Computed properties of W2RuNi (Pmm2)

The starting structure is that of WIr (Pmma), with Ir replaced by equal parts of Ru and Ni in one ordered arrangement.

Our DFT code relaxed the cell in r2SCAN, with our DFT code's soft PAW datasets, plane waves to 500 eV, Gaussian smearing of 0.1 eV. A copy was also relaxed with the hybrid HSE06 (our DFT code), PBEsol (our DFT code) and the machine-learned potential PET-OMat-S.

Computing times, on virtual CPUs of a shared AMD EPYC server
Method | k-points | One run
r2SCAN (our DFT code) | 14×9×8 | 91 s on 1 CPU
r2SCAN (VASP) | 14×9×8 | not given
PBEsol (our DFT code) | 14×9×8 | 58 s on 1 CPU
revTPSS (VASP) | 14×9×8 | not given
r2SCAN-L (VASP) | 14×9×8 | not given
HSE06 (our DFT code) | 11×7×7 | 67 s on 4 CPUs
PET-OMat-S | n/a | under 1 s on 1 CPU
One run is the wall time to compute the 4-atom cell from scratch, at fixed geometry with those k-points, plus any analysis of its bands, orbitals and charges, which differs between methods.

The properties listed below are for a state with no moment on Ni. HSE06 tends to make a metal's bands too wide and its moments too large, so a GGA is often nearer to measurement. The density of states is a broadened average over interpolated bands, and can be 20% or more from the value at the Fermi level itself. The k-mesh alone can make changes of about 3% in the density of states, so its trend here is hardly resolved. A review of the runs doubts the density of states, as the average over energy may be far from the value at the Fermi level itself, and can even change the other way.

Formation energy (eV/atom): r2SCAN gives 0.104, HSE06 gives 0.151, PBEsol gives 0.047, PET-OMat-S gives 0.060
Volume per atom (Å³): r2SCAN gives 13.96, HSE06 gives 13.83, PBEsol gives 13.80, PET-OMat-S gives 14.27
Bulk modulus (GPa): HSE06 gives 312, PBEsol gives 306
Density of states at E_F (states/eV per atom): r2SCAN gives 0.87, HSE06 gives 0.63, PBEsol gives 0.89
Shear modulus (GPa): HSE06 gives 99, PBEsol gives 114
Debye temperature from elasticity (K): HSE06 gives 349, PBEsol gives 373

It has no band gap in r2SCAN, and the states at the Fermi level are mainly W d, Ni d and Ru d. It has none in HSE06 either.

At 0 K, r2SCAN finds no imaginary vibration at the zone centre, though PET-OMat-S finds it unstable against strain. In r2SCAN it is unstable against its elements.

data_W2RuNi
_symmetry_space_group_name_H-M 'Pmm2'
_symmetry_Int_Tables_number 25
_cell_length_a 2.753
_cell_length_b 4.336
_cell_length_c 4.68
_cell_angle_alpha 90
_cell_angle_beta 90
_cell_angle_gamma 90
loop_
_atom_site_label
_atom_site_fract_x
_atom_site_fract_y
_atom_site_fract_z
Ni1 0.5 0 0.679
Ru1 0.5 0.5 0.3323
W1 0 0 0.1729
W2 0 0.5 0.8157